Relaxed structures: Sc2C

In Sc2C, one Sc atom in 18 was replaced by Zr, Lu or Hf. All runs used one cell of 27 atoms, in which the atoms and the lattice relaxed.

Sc2C (P-3m1), relaxed in SG4 (VASP):
{"group": "P-3m1", "cell": {"a": 3.292, "c": 5.637}, "sites": [["C", "1a", 0, 0, 0], ["Sc", "2d", "1/3", "2/3", 0.7829]]}

Sc2C (P-3m1), relaxed in r2SCAN+SOC (our DFT code):
{"group": "P-3m1", "cell": {"a": 3.322, "c": 5.66}, "sites": [["C", "1a", 0, 0, 0], ["Sc", "2d", "1/3", "2/3", 0.2174]]}

Zr substituting for Sc in Sc2C (P-3m1), 1 in 18, relaxed in r2SCAN (our DFT code):
{"group": "R3m", "cell": {"a": 9.967, "c": 16.939}, "sites": [["C", "9b", 0.1091, 0.2182, 0.8877], ["C", "9b", 0.1106, 0.2212, 0.5558], ["C", "9b", 0.1111, 0.2221, 0.222], ["Sc", "3a", 0, 0, 0.1497], ["Sc", "3a", 0, 0, 0.4836], ["Sc", "9b", 0.2211, 0.4421, 0.6292], ["Sc", "9b", 0.2216, 0.1108, 0.629], ["Sc", "9b", 0.222, 0.4439, 0.9607], ["Sc", "18c", 0.0005, 0.3321, 0.4829], ["Zr", "3a", 0, 0, 0.8165]]}

Zr substituting for Sc in Sc2C (P-3m1), 1 in 18, relaxed in PBEsol (our DFT code):
{"group": "R3m", "cell": {"a": 9.859, "c": 16.824}, "sites": [["C", "9b", 0.1092, 0.2185, 0.888], ["C", "9b", 0.1106, 0.2211, 0.5558], ["C", "9b", 0.1111, 0.5555, 0.8886], ["Sc", "3a", 0, 0, 0.1496], ["Sc", "3a", 0, 0, 0.4835], ["Sc", "9b", 0.2211, 0.4422, 0.6292], ["Sc", "9b", 0.2218, 0.1109, 0.6289], ["Sc", "9b", 0.2219, 0.4438, 0.9607], ["Sc", "18c", 0.0008, 0.3324, 0.4829], ["Zr", "3a", 0, 0, 0.8163]]}

Zr substituting for Sc in Sc2C (P-3m1), 1 in 18, relaxed in SG4 (VASP):
{"group": "R3m", "cell": {"a": 9.872, "c": 16.852}, "sites": [["C", "9b", 0.1091, 0.2183, 0.8879], ["C", "9b", 0.1106, 0.2212, 0.5557], ["C", "9b", 0.1111, 0.5555, 0.8886], ["Sc", "3a", 0, 0, 0.1496], ["Sc", "3a", 0, 0, 0.4834], ["Sc", "9b", 0.2211, 0.4422, 0.6293], ["Sc", "9b", 0.2218, 0.1109, 0.6289], ["Sc", "9b", 0.2219, 0.4438, 0.9607], ["Sc", "18c", 0.0007, 0.3324, 0.4828], ["Zr", "3a", 0, 0, 0.8165]]}

Zr substituting for Sc in Sc2C (P-3m1), 1 in 18, relaxed in r2SCAN+SOC (our DFT code):
{"group": "R3m", "cell": {"a": 9.965, "c": 16.937}, "sites": [["C", "9b", 0.1091, 0.2181, 0.8877], ["C", "9b", 0.1106, 0.2212, 0.5557], ["C", "9b", 0.111, 0.2221, 0.222], ["Sc", "3a", 0, 0, 0.1496], ["Sc", "3a", 0, 0, 0.4836], ["Sc", "9b", 0.2211, 0.4421, 0.6293], ["Sc", "9b", 0.2216, 0.1108, 0.6291], ["Sc", "9b", 0.222, 0.4439, 0.9608], ["Sc", "18c", 0.0005, 0.3321, 0.4828], ["Zr", "3a", 0, 0, 0.8164]]}

Zr substituting for Sc in Sc2C (P-3m1), 1 in 18, relaxed in HSE06 (our DFT code):
{"group": "R3m", "cell": {"a": 9.953, "c": 16.9}, "sites": [["C", "9b", 0.109, 0.218, 0.8877], ["C", "9b", 0.1106, 0.2212, 0.5557], ["C", "9b", 0.111, 0.222, 0.222], ["Sc", "3a", 0, 0, 0.1496], ["Sc", "3a", 0, 0, 0.4837], ["Sc", "9b", 0.2211, 0.4421, 0.6292], ["Sc", "9b", 0.2214, 0.1107, 0.6291], ["Sc", "9b", 0.222, 0.4439, 0.9608], ["Sc", "18c", 0.0006, 0.3321, 0.4828], ["Zr", "3a", 0, 0, 0.8164]]}

Lu substituting for Sc in Sc2C (P-3m1), 1 in 18, relaxed in r2SCAN (our DFT code):
{"group": "R3m", "cell": {"a": 9.994, "c": 17.036}, "sites": [["C", "9b", 0.1084, 0.5542, 0.5564], ["C", "9b", 0.1108, 0.5554, 0.2219], ["C", "9b", 0.1109, 0.2218, 0.2226], ["Lu", "3a", 0, 0, 0.8107], ["Sc", "3a", 0, 0, 0.1504], ["Sc", "3a", 0, 0, 0.4834], ["Sc", "9b", 0.2219, 0.1109, 0.2949], ["Sc", "9b", 0.222, 0.4439, 0.6279], ["Sc", "9b", 0.2222, 0.4443, 0.2941], ["Sc", "18c", 0.0005, 0.3346, 0.817]]}

Lu substituting for Sc in Sc2C (P-3m1), 1 in 18, relaxed in PBEsol (our DFT code):
{"group": "R3m", "cell": {"a": 9.885, "c": 16.933}, "sites": [["C", "9b", 0.1085, 0.5542, 0.5564], ["C", "9b", 0.1109, 0.5554, 0.222], ["C", "9b", 0.1109, 0.2218, 0.2226], ["Lu", "3a", 0, 0, 0.8105], ["Sc", "3a", 0, 0, 0.1504], ["Sc", "3a", 0, 0, 0.4835], ["Sc", "9b", 0.2218, 0.1109, 0.2948], ["Sc", "9b", 0.222, 0.444, 0.6278], ["Sc", "9b", 0.2221, 0.4442, 0.2941], ["Sc", "18c", 0.0005, 0.3345, 0.8171]]}

Lu substituting for Sc in Sc2C (P-3m1), 1 in 18, relaxed in SG4 (VASP):
{"group": "R3m", "cell": {"a": 9.901, "c": 16.964}, "sites": [["C", "9b", 0.1083, 0.5542, 0.5565], ["C", "9b", 0.1109, 0.5554, 0.222], ["C", "9b", 0.1109, 0.2218, 0.2226], ["Lu", "3a", 0, 0, 0.8104], ["Sc", "3a", 0, 0, 0.1504], ["Sc", "3a", 0, 0, 0.4835], ["Sc", "9b", 0.2218, 0.1109, 0.2949], ["Sc", "9b", 0.222, 0.444, 0.6278], ["Sc", "9b", 0.2221, 0.4442, 0.294], ["Sc", "18c", 0.0005, 0.3345, 0.8171]]}

Lu substituting for Sc in Sc2C (P-3m1), 1 in 18, relaxed in r2SCAN+SOC (our DFT code):
{"group": "R3m", "cell": {"a": 9.991, "c": 17.031}, "sites": [["C", "9b", 0.1085, 0.5542, 0.5564], ["C", "9b", 0.1108, 0.5554, 0.222], ["C", "9b", 0.1109, 0.2218, 0.2226], ["Lu", "3a", 0, 0, 0.8108], ["Sc", "3a", 0, 0, 0.1503], ["Sc", "3a", 0, 0, 0.4834], ["Sc", "9b", 0.2219, 0.111, 0.295], ["Sc", "9b", 0.222, 0.444, 0.6279], ["Sc", "9b", 0.2221, 0.4443, 0.2942], ["Sc", "18c", 0.0004, 0.3345, 0.8169]]}

Lu substituting for Sc in Sc2C (P-3m1), 1 in 18, relaxed in HSE06 (our DFT code):
{"group": "R3m", "cell": {"a": 9.988, "c": 17.003}, "sites": [["C", "9b", 0.1075, 0.5538, 0.5567], ["C", "9b", 0.1108, 0.5554, 0.2218], ["C", "9b", 0.1109, 0.2218, 0.2226], ["Lu", "3a", 0, 0, 0.8097], ["Sc", "3a", 0, 0, 0.1504], ["Sc", "3a", 0, 0, 0.4834], ["Sc", "9b", 0.2218, 0.1109, 0.2951], ["Sc", "9b", 0.222, 0.444, 0.6278], ["Sc", "9b", 0.2221, 0.4442, 0.294], ["Sc", "18c", 0.0006, 0.3348, 0.8171]]}

Hf substituting for Sc in Sc2C (P-3m1), 1 in 18, relaxed in r2SCAN (our DFT code):
{"group": "R3m", "cell": {"a": 9.958, "c": 16.905}, "sites": [["C", "9b", 0.1084, 0.2167, 0.8872], ["C", "9b", 0.1106, 0.2213, 0.556], ["C", "9b", 0.1111, 0.5555, 0.8886], ["Hf", "3a", 0, 0, 0.8176], ["Sc", "3a", 0, 0, 0.1494], ["Sc", "3a", 0, 0, 0.4836], ["Sc", "9b", 0.2211, 0.4423, 0.6293], ["Sc", "9b", 0.2215, 0.1108, 0.6295], ["Sc", "9b", 0.2218, 0.4437, 0.9607], ["Sc", "18c", 0.0008, 0.3322, 0.4826]]}

Hf substituting for Sc in Sc2C (P-3m1), 1 in 18, relaxed in PBEsol (our DFT code):
{"group": "R3m", "cell": {"a": 9.851, "c": 16.792}, "sites": [["C", "9b", 0.1086, 0.2173, 0.8875], ["C", "9b", 0.1106, 0.2212, 0.556], ["C", "9b", 0.111, 0.5555, 0.8886], ["Hf", "3a", 0, 0, 0.8172], ["Sc", "3a", 0, 0, 0.1494], ["Sc", "3a", 0, 0, 0.4835], ["Sc", "9b", 0.2212, 0.4423, 0.6294], ["Sc", "9b", 0.2216, 0.1108, 0.6294], ["Sc", "9b", 0.2218, 0.4436, 0.9607], ["Sc", "18c", 0.0009, 0.3352, 0.1493]]}

Hf substituting for Sc in Sc2C (P-3m1), 1 in 18, relaxed in SG4 (VASP):
{"group": "R3m", "cell": {"a": 9.865, "c": 16.82}, "sites": [["C", "9b", 0.1086, 0.2171, 0.8874], ["C", "9b", 0.1106, 0.2213, 0.5559], ["C", "9b", 0.111, 0.5555, 0.8886], ["Hf", "3a", 0, 0, 0.8175], ["Sc", "3a", 0, 0, 0.1494], ["Sc", "3a", 0, 0, 0.4834], ["Sc", "9b", 0.2212, 0.4424, 0.6294], ["Sc", "9b", 0.2216, 0.1108, 0.6294], ["Sc", "9b", 0.2218, 0.4436, 0.9607], ["Sc", "18c", 0.0008, 0.3351, 0.1493]]}

Hf substituting for Sc in Sc2C (P-3m1), 1 in 18, relaxed in r2SCAN+SOC (our DFT code):
{"group": "R3m", "cell": {"a": 9.956, "c": 16.899}, "sites": [["C", "9b", 0.1083, 0.2166, 0.8871], ["C", "9b", 0.1107, 0.2213, 0.5561], ["C", "9b", 0.1111, 0.5555, 0.8886], ["Hf", "3a", 0, 0, 0.8176], ["Sc", "3a", 0, 0, 0.1493], ["Sc", "3a", 0, 0, 0.4836], ["Sc", "9b", 0.2212, 0.4423, 0.6294], ["Sc", "9b", 0.2215, 0.1108, 0.6296], ["Sc", "9b", 0.2219, 0.4437, 0.9607], ["Sc", "18c", 0.0008, 0.3322, 0.4825]]}

Hf substituting for Sc in Sc2C (P-3m1), 1 in 18, relaxed in HSE06 (our DFT code):
{"group": "R3m", "cell": {"a": 9.947, "c": 16.871}, "sites": [["C", "9b", 0.1086, 0.2171, 0.8873], ["C", "9b", 0.1107, 0.2214, 0.556], ["C", "9b", 0.1111, 0.2221, 0.222], ["Hf", "3a", 0, 0, 0.817], ["Sc", "3a", 0, 0, 0.1494], ["Sc", "3a", 0, 0, 0.4837], ["Sc", "9b", 0.2212, 0.4424, 0.6292], ["Sc", "9b", 0.2214, 0.1107, 0.6295], ["Sc", "9b", 0.2219, 0.4438, 0.9608], ["Sc", "18c", 0.0008, 0.3321, 0.4826]]}
